Relaxed structures: Ca2Y4Au4ZnAgIn6

In Ca2Y4Au4ZnAgIn6, every Ca atom was replaced by Sr, Cd or La. Each began in the structure of Ca2Y4Au4ZnAgIn6, and the atoms and the lattice relaxed within its symmetry.

Sr2Y4Au4ZnAgIn6 (Imm2), relaxed in PBEsol:
{"group": "Imm2", "cell": {"a": 7.74, "b": 13.6, "c": 7.852}, "sites": [["Ag", "2b", 0, 0.5, 0.9005], ["Au", "8e", 0.2447, 0.3371, 0.41], ["In", "4c", 0.2406, 0.5, 0.168], ["In", "8e", 0.2448, 0.13, 0.2779], ["Sr", "4d", 0, 0.2014, 0.6159], ["Y", "2a", 0, 0, 0.0046], ["Y", "2b", 0, 0.5, 0.502], ["Y", "4d", 0, 0.2956, 0.1077], ["Zn", "2a", 0, 0, 0.4077]]}

Sr2Y4Au4ZnAgIn6 (Imm2), relaxed in HSE06:
{"group": "Imm2", "cell": {"a": 7.836, "b": 13.78, "c": 7.952}, "sites": [["Ag", "2b", 0, 0.5, 0.9009], ["Au", "8e", 0.2451, 0.3372, 0.4099], ["In", "4c", 0.2393, 0.5, 0.1692], ["In", "8e", 0.2459, 0.1304, 0.2772], ["Sr", "4d", 0, 0.2012, 0.6153], ["Y", "2a", 0, 0, 0.0056], ["Y", "2b", 0, 0.5, 0.5018], ["Y", "4d", 0, 0.2956, 0.1082], ["Zn", "2a", 0, 0, 0.4078]]}

Cd2Y4Au4ZnAgIn6 (Imm2), relaxed in PBEsol:
{"group": "Imm2", "cell": {"a": 7.459, "b": 13.468, "c": 7.726}, "sites": [["Ag", "2b", 0, 0.5, 0.9082], ["Au", "8e", 0.2498, 0.3331, 0.4098], ["Cd", "4d", 0, 0.1949, 0.6047], ["In", "4c", 0.2492, 0, 0.6731], ["In", "8e", 0.244, 0.3648, 0.7756], ["Y", "2a", 0, 0, 0.0085], ["Y", "2b", 0, 0.5, 0.5064], ["Y", "4d", 0, 0.2994, 0.1122], ["Zn", "2a", 0, 0, 0.4051]]}

Cd2Y4Au4ZnAgIn6 (Imm2), relaxed in HSE06:
{"group": "Imm2", "cell": {"a": 7.564, "b": 13.618, "c": 7.814}, "sites": [["Ag", "2b", 0, 0.5, 0.9085], ["Au", "8e", 0.2491, 0.1667, 0.9102], ["Cd", "4d", 0, 0.1938, 0.6024], ["In", "4c", 0.2482, 0.5, 0.1742], ["In", "8e", 0.2403, 0.3639, 0.7749], ["Y", "2a", 0, 0, 0.0086], ["Y", "2b", 0, 0.5, 0.5058], ["Y", "4d", 0, 0.2991, 0.114], ["Zn", "2a", 0, 0, 0.4047]]}

La2Y4Au4ZnAgIn6 (Imm2), relaxed in PBEsol:
{"group": "Imm2", "cell": {"a": 8.137, "b": 13.236, "c": 7.664}, "sites": [["Ag", "2b", 0, 0.5, 0.9015], ["Au", "8e", 0.2484, 0.3356, 0.4089], ["In", "4c", 0.2469, 0.5, 0.1604], ["In", "8e", 0.2445, 0.1251, 0.2814], ["La", "4d", 0, 0.2071, 0.6176], ["Y", "2a", 0, 0, 0.0038], ["Y", "2b", 0, 0.5, 0.494], ["Y", "4d", 0, 0.2963, 0.1116], ["Zn", "2a", 0, 0, 0.4102]]}

La2Y4Au4ZnAgIn6 (Imm2), relaxed in HSE06:
{"group": "Imm2", "cell": {"a": 8.208, "b": 13.419, "c": 7.776}, "sites": [["Ag", "2b", 0, 0.5, 0.0975], ["Au", "8e", 0.2487, 0.3361, 0.591], ["In", "4c", 0.2468, 0.5, 0.8386], ["In", "8e", 0.2457, 0.1255, 0.7193], ["La", "4d", 0, 0.2069, 0.3831], ["Y", "2a", 0, 0, 0.9963], ["Y", "2b", 0, 0.5, 0.5059], ["Y", "4d", 0, 0.2961, 0.888], ["Zn", "2a", 0, 0, 0.5902]]}

Sr2Y4Au4ZnAgIn6 (Imm2), held on the lattice of Ca2Y4Au4ZnAgIn6, relaxed in r2SCAN:
{"group": "Imm2", "cell": {"a": 7.702, "b": 13.618, "c": 7.85}, "sites": [["Ag", "2b", 0, 0.5, 0.8996], ["Au", "8e", 0.2451, 0.3371, 0.4099], ["In", "4c", 0.2416, 0.5, 0.1672], ["In", "8e", 0.2434, 0.1298, 0.2782], ["Sr", "4d", 0, 0.2019, 0.616], ["Y", "2a", 0, 0, 0.0059], ["Y", "2b", 0, 0.5, 0.5017], ["Y", "4d", 0, 0.2964, 0.1071], ["Zn", "2a", 0, 0, 0.4092]]}

Sr2Y4Au4ZnAgIn6 (Imm2), held on the lattice of Ca2Y4Au4ZnAgIn6, relaxed in PBEsol:
{"group": "Imm2", "cell": {"a": 7.6, "b": 13.507, "c": 7.791}, "sites": [["Ag", "2b", 0, 0.5, 0.9006], ["Au", "8e", 0.2439, 0.3367, 0.4097], ["In", "4c", 0.2413, 0.5, 0.1687], ["In", "8e", 0.2438, 0.1304, 0.2776], ["Sr", "4d", 0, 0.201, 0.616], ["Y", "2a", 0, 0, 0.0054], ["Y", "2b", 0, 0.5, 0.5039], ["Y", "4d", 0, 0.2964, 0.106], ["Zn", "2a", 0, 0, 0.4088]]}

Sr2Y4Au4ZnAgIn6 (Imm2), held on the lattice of Ca2Y4Au4ZnAgIn6, relaxed in HSE06:
{"group": "Imm2", "cell": {"a": 7.704, "b": 13.671, "c": 7.884}, "sites": [["Ag", "2b", 0, 0.5, 0.9007], ["Au", "8e", 0.2445, 0.3368, 0.4097], ["In", "4c", 0.2399, 0.5, 0.1695], ["In", "8e", 0.2448, 0.1307, 0.2771], ["Sr", "4d", 0, 0.2009, 0.6154], ["Y", "2a", 0, 0, 0.0062], ["Y", "2b", 0, 0.5, 0.5033], ["Y", "4d", 0, 0.2963, 0.1067], ["Zn", "2a", 0, 0, 0.409]]}
